Relaxed structures: SiO2

In SiO2, a fraction x of the Si atoms was replaced by Ru. Every composition used one cell of 12 atoms with 4 of these sites, and the atoms and the lattice relaxed.

RuSiO4 (I41md), relaxed in LDA (Quantum ESPRESSO):
{"group": "I4_1md", "cell": {"a": 6.076, "c": 5.772}, "sites": [["O", "8b", 0, 0.3014, 0.523], ["O", "8b", 0, 0.3095, 0.981], ["Ru", "4a", 0, 0, 0.9959], ["Si", "4a", 0, 0, 0.496]]}
